Relaxed structures: TiVO4

The outermost plane of O on both faces of a (110) film of TiVO4 was replaced by S or Se. The film has 36 atoms in its cell. They relaxed, at the in-plane lattice that an earlier step gave it.

A (110) film of TiVO4, about 14 Å thick ({112} on the underlying tetragonal axes), spin-polarized, relaxed in PBEsol:
36
Lattice="5.2879 0 0 0 5.3876 0 0 0 26.4683" pbc="T T F"
O 5.041 1.909 6.537
O 4.051 4.708 6.608
Ti 5.112 3.423 7.541
V 4.136 0.745 7.604
O 0.009 0.084 8.629
O 4.009 2.666 8.644
O 1.398 3.331 8.642
O 2.62 0.635 8.664
Ti 2.545 2.249 9.82
V 1.341 4.892 9.816
O 1.28 1.237 10.749
O 2.713 4.012 10.756
O 0.078 4.366 11.021
O 3.895 1.843 11.152
V 4.053 3.619 12.003
Ti 5.251 0.981 12.13
O 4.044 5.201 13.029
O 5.27 2.572 13.081
O 1.4 0.582 13.439
O 2.626 3.212 13.387
Ti 2.607 4.802 14.339
V 1.409 2.165 14.465
O 1.251 3.94 15.317
O 2.722 1.418 15.447
O 0.069 1.772 15.713
O 3.924 4.547 15.719
Ti 5.189 3.535 16.649
V 3.985 0.892 16.652
O 2.653 0.312 17.839
O 4.042 2.453 17.826
O 1.365 3.117 17.824
O 5.264 5.149 17.804
Ti 2.468 2.36 18.928
V 1.492 5.039 18.864
O 1.407 1.075 19.86
O 2.397 3.875 19.931

A (110) film of TiVO4, about 14 Å thick ({112} on the underlying tetragonal axes), spin-polarized, relaxed in r2SCAN:
36
Lattice="5.2879 0 0 0 5.3876 0 0 0 26.4683" pbc="T T F"
O 5.019 1.872 6.469
O 4.033 4.676 6.534
V 4.111 0.697 7.533
Ti 5.119 3.388 7.472
O 5.267 0.068 8.548
O 2.609 0.618 8.573
O 4.015 2.663 8.577
O 1.394 3.332 8.607
V 1.346 4.869 9.735
Ti 2.61 2.234 9.835
O 1.324 1.233 10.695
O 2.71 3.904 10.76
O 3.945 1.769 11.078
O 0.078 4.501 11.067
Ti 5.266 0.875 12.035
V 4.032 3.597 12.093
O 5.232 2.566 13.034
O 4.023 5.2 13.055
O 1.379 0.584 13.414
O 2.588 3.218 13.434
V 1.388 2.186 14.376
Ti 2.622 4.909 14.433
O 2.722 1.283 15.401
O 1.301 4.015 15.39
O 0.066 1.88 15.709
O 3.968 4.551 15.773
Ti 5.254 3.55 16.633
V 3.99 0.914 16.733
O 2.623 0.329 17.92
O 4.038 2.451 17.861
O 1.371 3.121 17.892
O 5.253 5.166 17.895
V 1.467 5.086 18.935
Ti 2.475 2.395 18.996
O 1.389 1.108 19.935
O 2.375 3.911 20

A (110) film of TiVO4, about 14 Å thick ({112} on the underlying tetragonal axes), with S for the outermost O, spin-polarized, relaxed in PBEsol:
36
Lattice="5.2879 0 0 0 5.3876 0 0 0 26.3947" pbc="T T F"
S 0.113 1.929 5.947
S 3.563 4.69 6.094
V 4.092 0.768 7.537
Ti 5.194 3.476 7.528
O 4.021 2.536 8.449
O 0.013 5.312 8.396
O 2.627 0.602 8.711
O 1.443 3.304 8.659
Ti 2.567 2.181 9.782
V 1.367 4.857 9.807
O 1.232 1.235 10.67
O 2.701 4.071 10.756
O 0.053 4.355 10.954
O 3.895 1.853 11.105
V 4.033 3.61 11.943
Ti 5.276 0.983 12.132
O 0.004 2.578 13.047
O 4.073 5.215 13.018
O 2.648 3.206 13.348
O 1.429 0.568 13.376
Ti 2.632 4.8 14.263
V 1.389 2.174 14.452
O 1.251 3.931 15.289
O 2.697 1.428 15.441
O 0.057 1.713 15.639
O 3.876 4.549 15.725
V 4.011 0.927 16.587
Ti 5.211 3.603 16.613
O 4.087 2.48 17.736
O 5.271 5.182 17.683
O 1.377 3.248 17.946
O 2.657 0.472 17.998
Ti 2.55 2.308 18.867
V 1.448 5.016 18.858
S 0.919 1.094 20.301
S 2.757 3.855 20.447

A (110) film of TiVO4, about 14 Å thick ({112} on the underlying tetragonal axes), with S for the outermost O, spin-polarized, relaxed in r2SCAN:
36
Lattice="5.2879 0 0 0 5.3876 0 0 0 26.3947" pbc="T T F"
S 0.179 1.832 5.885
S 3.545 4.631 5.983
Ti 5.198 3.389 7.435
V 4.031 0.679 7.471
O 3.987 2.466 8.318
O 5.238 5.24 8.326
O 2.597 0.531 8.627
O 1.396 3.245 8.639
V 1.344 4.819 9.707
Ti 2.627 2.167 9.789
O 1.346 1.218 10.682
O 2.729 3.878 10.694
O 4.002 1.786 10.997
O 0.071 4.505 11.015
Ti 5.286 0.888 12.011
V 4.023 3.6 12.044
O 5.234 2.563 13.002
O 4.013 5.215 12.995
O 1.369 0.569 13.399
O 2.59 3.22 13.393
V 1.379 2.183 14.35
Ti 2.642 4.896 14.384
O 2.715 1.279 15.38
O 1.358 3.998 15.398
O 0.085 1.906 15.701
O 3.99 4.565 15.713
Ti 5.271 3.617 16.606
V 3.988 0.965 16.688
O 4.04 2.538 17.756
O 5.241 5.253 17.767
O 2.594 0.544 18.069
O 1.343 3.317 18.076
V 1.387 5.105 18.924
Ti 2.554 2.395 18.959
S 0.901 1.153 20.412
S 2.823 3.951 20.509

A (110) film of TiVO4, about 14 Å thick ({112} on the underlying tetragonal axes), with Se for the outermost O, spin-polarized, relaxed in PBEsol:
36
Lattice="5.2879 0 0 0 5.3876 0 0 0 26.3947" pbc="T T F"
Se 0.21 1.925 5.782
Se 3.466 4.672 5.943
V 4.061 0.76 7.538
Ti 5.221 3.47 7.519
O 4.033 2.51 8.423
O 5.281 5.283 8.379
O 2.612 0.594 8.711
O 1.455 3.3 8.659
Ti 2.58 2.181 9.781
V 1.356 4.852 9.806
O 1.242 1.234 10.669
O 2.695 4.062 10.755
O 0.048 4.362 10.951
O 3.906 1.853 11.098
V 4.029 3.614 11.947
Ti 5.282 0.984 12.127
O 0.006 2.58 13.041
O 4.072 5.218 13.016
O 1.428 0.565 13.379
O 2.65 3.204 13.354
Ti 2.638 4.8 14.268
V 1.385 2.17 14.447
O 1.262 3.93 15.297
O 2.692 1.422 15.444
O 0.051 1.722 15.64
O 3.885 4.549 15.726
V 4 0.932 16.589
Ti 5.224 3.603 16.613
O 4.099 2.483 17.735
O 5.256 5.19 17.684
O 2.637 0.501 18.016
O 1.389 3.273 17.972
Ti 2.577 2.314 18.875
V 1.417 5.024 18.857
Se 0.822 1.112 20.451
Se 2.854 3.859 20.613
